Magnetic moments of GdNd2Co3Al (Cmcm)

The starting structure is that of Nd3Co3Ga (Cmcm), with the Nd on one of its sites replaced by Gd, and Ga replaced by Al.

Method
VASP relaxed the atoms and the lattice in PBE+U, with PBE PAW potentials (Al, Co, Nd_3, Gd), a 520 eV cutoff, Gaussian smearing of 0.1 eV, U = 6 eV on Gd f and 7×7×2 k-points along the computed cell's own vectors. The spins are collinear and spin–orbit coupling is left out, so no moment has an orbital part. An atom's moment is the part within a sphere round it, so the atoms' moments needn't add up to the cell's. In a test, such moments on V to Ni lay typically 0.2 to 0.4 μB from measured ordered moments. In a test, a search of spin orders like the one below ended with antiparallel spins for three in four known antiferromagnets, and with parallel ones for seven in eight ferromagnets.

Computing times, on virtual CPUs of a shared Intel Xeon server
Method | k-points | Work | Runs | Total CPU time
PBE+U (VASP) | 7×7×2 | 1 cell of 14 atoms, relaxed | 8 | 51 h
A total includes any relaxation, mostly from another method's geometry, and further runs for band edges, spin states, other properties or references, whose cells and meshes can differ.

The 4f electrons of Nd are frozen in the core, as in Nd³⁺, so no computed moment includes theirs. By Hund's rules the free ion has 3.27 μB, from spin and orbit together, and a crystal's field can lower that. The PBE+U formation energy is against the pure elements, each relaxed by the same method, and has no fitted corrections. In a test on known compounds, such values lay typically 0.05 eV per atom from measured enthalpies, and over 0.18 in one case of ten. It doesn't show whether the crystal is stable against other compounds.

Structure
The crystal is orthorhombic (Cmcm). Its 14-atom cell in JSON:
{"lattice_angstrom": [[2.081, -5.185, 0.0], [2.081, 5.185, 0.0], [0.0, 0.0, 13.1493]], "species": ["Al", "Al", "Co", "Co", "Co", "Co", "Co", "Co", "Nd", "Nd", "Nd", "Nd", "Gd", "Gd"], "fractional": [[0.5, 0.5, 0.0], [0.5, 0.5, 0.5], [0.0761, 0.9239, 0.9046], [0.9239, 0.0761, 0.0954], [0.0761, 0.9239, 0.5954], [0.9239, 0.0761, 0.4046], [0.1859, 0.8141, 0.75], [0.8141, 0.1859, 0.25], [0.7909, 0.2091, 0.8956], [0.2091, 0.7909, 0.1044], [0.7909, 0.2091, 0.6044], [0.2091, 0.7909, 0.3956], [0.502, 0.498, 0.75], [0.498, 0.502, 0.25]]}

Spin moments in μB, without the 4f electrons of Nd, in the same order of atoms:
PBE+U: 0.01 0.01 −0.41 −0.41 −0.41 −0.41 −0.69 −0.69 0.06 0.06 0.06 0.06 6.98 6.98

Results
Net spin moment of the 14-atom cell, without the 4f electrons of Nd: PBE+U gives 12.36 μB
Formation energy: PBE+U gives −0.222 eV/atom
Volume: PBE+U gives 20.27 Å³ per atom

In PBE+U the state given has antiparallel spins that don't cancel, and no gap or one of under 0.1 eV. Its spins started with sizes of 2.5 μB on Co and 7 μB on Gd. The crystal was first relaxed from a start with the spin of Gd opposed to those of the 3d metals, and two other patterns of signs were then tried at that geometry. The first state is the one given. The nearest other had antiparallel spins that cancel, and lay 2 meV per atom of Co or Gd above it. So small a difference leaves the true order open. The relaxation kept the symmetry of the atoms and their starting spins. Any distortions of under 0.02 Å were then averaged out.